Relaxed structures: TiSiC2

Biaxial strain was applied to TiSiC2 in the (0001) plane. Positive strain is tensile. Indices refer to the conventional cell of the ordered crystal (P3m1). The atoms and the rest of the lattice relaxed, so that the only stress is the imposed one.

TiSiC2 (P3m1), -0.75% biaxial strain in the (0001) plane, relaxed in PBEsol (VASP):
{"group": "P3m1", "cell": {"a": 3.216, "c": 5.109}, "sites": [["C", "1a", 0, 0, 0.3656], ["C", "1c", "2/3", "1/3", 0.8996], ["Si", "1a", 0, 0, 0.9974], ["Ti", "1c", "2/3", "1/3", 0.4874]]}

TiSiC2 (P3m1), +0.75% biaxial strain in the (0001) plane, relaxed in PBEsol (VASP):
{"group": "P3m1", "cell": {"a": 3.265, "c": 5.002}, "sites": [["C", "1a", 0, 0, 0.3715], ["C", "1c", "2/3", "1/3", 0.9025], ["Si", "1a", 0, 0, 0.9957], ["Ti", "1c", "2/3", "1/3", 0.4803]]}

TiSiC2 (P3m1), +1.5% biaxial strain in the (0001) plane, relaxed in PBEsol (VASP):
{"group": "P3m1", "cell": {"a": 3.289, "c": 4.944}, "sites": [["C", "1a", 0, 0, 0.3747], ["C", "1c", "2/3", "1/3", 0.9043], ["Si", "1a", 0, 0, 0.9945], ["Ti", "1c", "2/3", "1/3", 0.4765]]}

TiSiC2 (P3m1), +1.5% biaxial strain in the (0001) plane, other dimensions held, relaxed in PBEsol (VASP):
{"group": "P3m1", "cell": {"a": 3.289, "c": 5.057}, "sites": [["C", "1a", 0, 0, 0.3707], ["C", "1c", "2/3", "1/3", 0.9014], ["Si", "1a", 0, 0, 0.9969], ["Ti", "1c", "2/3", "1/3", 0.4809]]}
